Computed properties of TiMn7In (Imm2)

This crystal was built from Ti8In (I4/mmm) by replacing 87.5% of the Ti by Mn in an ordered pattern.

How was it computed?
VASP relaxed the cell in PBEsol, with PBE PAW potentials (Ti_sv, Mn_pv, In_d), a 500 eV cutoff, Gaussian smearing of 0.1 eV. A copy was also relaxed with the machine-learned potential MACE-MPA-0.

Computing times, on virtual CPUs of a shared Intel Xeon server
Method | k-points | One run
PBEsol (VASP) | 8×8×8 | not given
r2SCAN (GPAW) | 8×8×8 | 71 min on 8 CPUs
MACE-MPA-0 | n/a | under 1 s on 1 CPU
One run is the wall time to compute the 9-atom cell from scratch, at fixed geometry with those k-points, plus any analysis of its bands, orbitals and charges, which differs between methods.

The cell's proportions changed by 54% as it relaxed. The formation energy's elemental references include antiferromagnetic fcc Mn. The spins were started parallel, and another order may lie lower.

Where are the atoms?
The crystal is orthorhombic (Imm2). Its primitive cell in extended XYZ format, in Å:
9
Lattice="-4.8106 4.1423 1.3823 4.8106 -4.1423 1.3823 4.8106 4.1423 -1.3823" pbc="T T T"
Mn 3.019 2.737 0
Mn 1.827 1.445 1.382
Mn 1.792 -1.405 1.382
Mn 2.984 5.588 0
Mn -1.7 4.125 1.382
Mn 1.7 4.125 1.382
Mn 0 2.73 0
Ti 0 5.471 0
In 0 0.037 0

What does the calculation predict?
Property | Method and value
Formation energy (eV/atom) | MACE-MPA-0 gives 0.032
Volume per atom (Å³) | MACE-MPA-0 gives 12.58
Bulk modulus (GPa) | MACE-MPA-0 gives 128

What is known of its stability?
At 0 K, MACE-MPA-0 finds no imaginary vibration in a supercell of 72 atoms. In PBEsol it is unstable against its elements.